Relaxed structures: NbCo2Te3

One point defect at a time was put into NbCo2Te3: Co vacancy (9-fold site); Te vacancy (next to 3 Co and 2 Nb); Co interstitial. The perfect cell has 24 atoms. Its lattice was held, and the atoms relaxed.

NbCo2Te3 (P21/m), spin-polarized, relaxed in r2SCAN+rVV10:
{"group": "P2_1/m", "cell": {"a": 7.565, "b": 3.749, "c": 10.281, "beta": 108.67}, "sites": [["Co", "2e", 0.0297, 0.75, 0.428], ["Co", "2e", 0.4139, 0.25, 0.9193], ["Nb", "2e", 0.2034, 0.75, 0.6972], ["Te", "2e", 0.0546, 0.25, 0.8346], ["Te", "2e", 0.2687, 0.25, 0.4976], ["Te", "2e", 0.4202, 0.25, 0.1698]]}

A neutral Co vacancy (9-fold site) in NbCo2Te3 (P21/m), 24-atom cell, spin-polarized, relaxed in r2SCAN+rVV10:
23
Lattice="0 -7.4971 0 7.5639 0 0.1301 -3.4586 3.7485 9.6814" pbc="T T T"
Co 4.196 -4.686 0.836
Co 4.209 -0.937 0.872
Te 2.656 -6.563 1.737
Te 6.619 -4.686 1.71
Te 2.656 -2.808 1.737
Te 6.605 -0.937 1.718
Nb 5.047 -2.889 3.05
Nb 5.047 1.014 3.05
Co -1.307 -0.937 4.113
Te 0.211 -2.855 4.85
Te 0.211 0.981 4.85
Te 3.896 -4.686 4.962
Te 3.781 -0.937 4.964
Co 5.343 -2.786 5.681
Co 5.343 0.912 5.681
Nb -0.875 -0.937 6.715
Nb -0.964 -4.686 6.76
Te -2.503 -2.787 8.099
Te 1.497 -0.937 8.103
Te -2.503 0.913 8.099
Te 1.47 2.811 8.079
Co -0.071 -2.838 8.954
Co -0.071 0.964 8.954

A neutral Co vacancy (9-fold site) in NbCo2Te3 (P21/m), 24-atom cell, spin-polarized, relaxed in rVV10:
23
Lattice="0 -7.5584 0 7.5876 0 0.1729 -3.4156 3.7792 9.7424" pbc="T T T"
Co 4.217 -4.724 0.897
Co 4.234 -0.945 0.94
Te 2.671 -6.61 1.736
Te 6.674 -4.724 1.743
Te 2.671 -2.838 1.736
Te 6.677 -0.945 1.75
Nb 5.087 -2.904 3.097
Nb 5.087 1.014 3.097
Co -1.266 -0.945 4.14
Te 0.28 -2.885 4.878
Te 0.28 0.996 4.878
Te 3.889 -4.724 5.024
Te 3.764 -0.945 5.034
Co 5.381 -2.803 5.755
Co 5.381 0.913 5.755
Nb -0.948 -4.724 6.822
Nb -0.835 -0.945 6.776
Te -2.498 -2.805 8.179
Te 1.558 -0.945 8.209
Te -2.498 0.915 8.179
Te 1.516 2.834 8.175
Co -0.025 -2.848 8.998
Co -0.025 0.958 8.998

A neutral Te vacancy (next to 3 Co and 2 Nb) in NbCo2Te3 (P21/m), 24-atom cell, spin-polarized, relaxed in r2SCAN+rVV10:
23
Lattice="0 -7.4971 0 7.5639 0 0.1301 -3.4586 3.7485 9.6814" pbc="T T T"
Co 4.17 -0.937 0.805
Co 4.189 -4.686 0.942
Te 6.633 -4.686 1.713
Te 6.618 -0.937 1.736
Te 2.636 -6.541 1.751
Te 2.636 -2.83 1.751
Nb 5.06 -2.816 3.054
Nb 5.06 0.942 3.054
Co -1.328 -4.686 4.125
Co -1.266 -0.937 4.181
Te 0.291 -2.818 4.845
Te 0.291 0.944 4.845
Te 3.775 -0.937 4.914
Co 5.312 -2.864 5.635
Co 5.312 0.99 5.635
Nb -0.879 -4.686 6.741
Nb -0.886 -0.937 6.779
Te -2.491 -2.831 8.071
Te 1.497 -0.937 8.128
Te -2.491 0.956 8.071
Te 1.515 2.811 8.066
Co -0.063 -2.782 8.965
Co -0.063 0.907 8.965

A neutral Te vacancy (next to 3 Co and 2 Nb) in NbCo2Te3 (P21/m), 24-atom cell, spin-polarized, relaxed in rVV10:
23
Lattice="0 -7.5584 0 7.5876 0 0.1729 -3.4156 3.7792 9.7424" pbc="T T T"
Co 4.176 -0.945 0.888
Co 4.204 -4.724 1.028
Te 6.662 -0.945 1.749
Te 2.637 -6.614 1.757
Te 6.696 -4.724 1.752
Te 2.637 -2.834 1.757
Nb 5.086 -2.837 3.111
Nb 5.086 0.947 3.111
Co -1.268 -4.724 4.149
Co -1.199 -0.945 4.185
Te 0.396 -2.839 4.878
Te 0.396 0.949 4.878
Te 3.764 -0.945 5.002
Co 5.374 -2.873 5.697
Co 5.374 0.984 5.697
Nb -0.862 -4.724 6.778
Nb -0.871 -0.945 6.805
Te -2.499 -2.854 8.126
Te -2.499 0.964 8.126
Te 1.553 2.834 8.195
Te 1.515 -0.945 8.254
Co -0.037 -2.839 9.016
Co -0.037 0.949 9.016

A neutral Co interstitial in NbCo2Te3 (P21/m), 24-atom cell, spin-polarized, relaxed in r2SCAN+rVV10:
25
Lattice="0 -7.4971 0 7.5639 0 0.1301 -3.4586 3.7485 9.6814" pbc="T T T"
Co 5.552 -6.502 0.254
Co 4.115 -4.619 0.845
Co 4.115 -0.888 0.845
Te 2.545 -6.502 1.688
Te 6.633 -4.569 1.727
Te 2.554 -2.754 1.705
Te 6.633 -0.939 1.727
Nb 4.945 -2.754 3.015
Nb 4.957 0.995 2.999
Co -1.293 -4.629 4.127
Co -1.293 -0.878 4.127
Te 0.276 -2.754 4.826
Te 0.281 0.995 4.845
Te 3.75 -4.639 4.924
Te 3.75 -0.868 4.924
Co 5.305 -2.754 5.642
Co 5.332 0.995 5.638
Nb -0.924 -4.61 6.75
Nb -0.924 -0.897 6.75
Te 1.495 -0.832 8.04
Te 1.495 2.822 8.04
Te -2.538 -2.754 8.076
Te -2.495 0.995 8.071
Co -0.12 -2.754 8.912
Co -0.078 0.995 8.984

A neutral Co interstitial in NbCo2Te3 (P21/m), 24-atom cell, spin-polarized, relaxed in rVV10:
25
Lattice="0 -7.5584 0 7.5876 0 0.1729 -3.4156 3.7792 9.7424" pbc="T T T"
Co 5.588 -6.555 0.304
Co 4.144 -4.642 0.904
Co 4.144 -0.91 0.904
Te 2.55 -6.555 1.672
Te 2.55 -2.776 1.724
Te 6.688 -4.61 1.768
Te 6.688 -0.942 1.768
Nb 4.97 -2.776 3.089
Nb 4.975 1.003 3.056
Co -1.236 -4.664 4.172
Co -1.236 -0.888 4.172
Te 0.369 -2.776 4.858
Te 0.365 1.003 4.882
Te 3.726 -4.685 4.987
Te 3.726 -0.868 4.987
Co 5.311 -2.776 5.694
Co 5.355 1.003 5.699
Nb -0.893 -4.636 6.786
Nb -0.893 -0.916 6.786
Te -2.533 -2.776 8.137
Te 1.545 -0.839 8.141
Te -2.481 1.003 8.133
Te 1.545 2.846 8.141
Co -0.057 -2.776 8.944
Co -0.032 1.003 9.046
